Tetragonal Hf2MoCu from first principles

Hf2MoCu was modelled from Hf2MoPt (P4/mmm) by replacing Pt by Cu.

Method
The geometry is from r2SCAN (our DFT code, 500 eV cutoff) under symmetry constraints. Values from the hybrid HSE06 (our DFT code) follow a separate relaxation.

Computing times, on virtual CPUs of a shared AMD EPYC server
Method | k-points | One run
r2SCAN (our DFT code) | 12×12×6 | 56 s on 1 CPU
TM (VASP) | 12×12×6 | not given
r2SCAN+SOC (our DFT code) | 12×12×6 | 1.8 min on 1 CPU
HSE06 (our DFT code) | 10×10×5 | 50 s on 4 CPUs
PBEsol+DMFT (w2dynamics) | 16×16×8 | not given
One run is the wall time to compute the 4-atom cell from scratch, at fixed geometry with those k-points, plus any analysis of its bands, orbitals and charges, which differs between methods. DMFT's k-points and times are for primitive cells, which can have fewer atoms, and one run covers its bands and all the iterations of its loop.

The plasma energy is the unscreened one, from the bands' slopes on the Fermi surface, which was sampled on a fine grid of its own, and not on the k-mesh. It is not the plasmon's energy, which is shifted by transitions between bands. Among metals that have been measured, Drude fits to optical data mostly come within 10% of such values for simple and noble metals. They are up to about 40% lower for transition metals and their compounds, and lower still for strongly correlated ones. The mean over directions is a root mean square. Spin-orbit coupling can matter with Hf: in tests on metals with 5d elements, it lowered the plasma energy by 5% typically and 17% at most. The resistivity is only the part that phonons cause in a perfect, ordered crystal, by the Boltzmann equation with harmonic phonons and no thermal expansion. In tests, half of 74 compounds measured 1.1 to 2 times r2SCAN's value, or 1.2 to 2.1 times PBEsol's, in part from their defects. A quarter measured more, carbides often several times as much, and a few about a third less than was computed. Spin-orbit coupling is left out, and can matter with Hf: in tests with Ta, W, Re, Ir and Pt, leaving it out put the resistivity 4 to 36% low. The mean over directions is the inverse of the mean conductivity, and is near a polycrystal's value. HSE06 tends to make a metal's bands too wide and its moments too large, so a GGA is often nearer to measurement.

Structure
The crystal is tetragonal (P4/mmm). Its primitive cell in JSON:
{"lattice_angstrom": [[3.3279, 0.0, 0.0], [0.0, 3.3279, 0.0], [0.0, 0.0, 6.3335]], "species": ["Mo", "Hf", "Hf", "Cu"], "fractional": [[0.5, 0.5, 0.0], [0.0, 0.0, 0.2461], [0.0, 0.0, 0.7539], [0.5, 0.5, 0.5]]}

Properties
Property | Method and value
Formation energy (eV/atom) | r2SCAN gives −0.123, HSE06 gives −0.083
Volume per atom (Å³) | r2SCAN gives 17.54, HSE06 gives 17.86
Resistivity from phonons at 300 K (mean over directions), in μΩ cm | r2SCAN gives 26.2
Drude plasma energy (mean over directions), in eV | r2SCAN gives 5.12

It has no band gap in r2SCAN, and the states at the Fermi level are mainly Hf d and Mo d. It has none in HSE06 either. Dynamical mean-field theory (PBEsol+DMFT in w2dynamics; U = 3.2 eV and J = 0.53 eV on Mo d) describes the paramagnet at 600 K. Such results depend on U and J. The paramagnet is a Fermi liquid. It has a mass enhancement of 1.0 and no large unscreened d moment.

Stability
At 0 K, r2SCAN finds no imaginary vibration in a supercell of 128 atoms.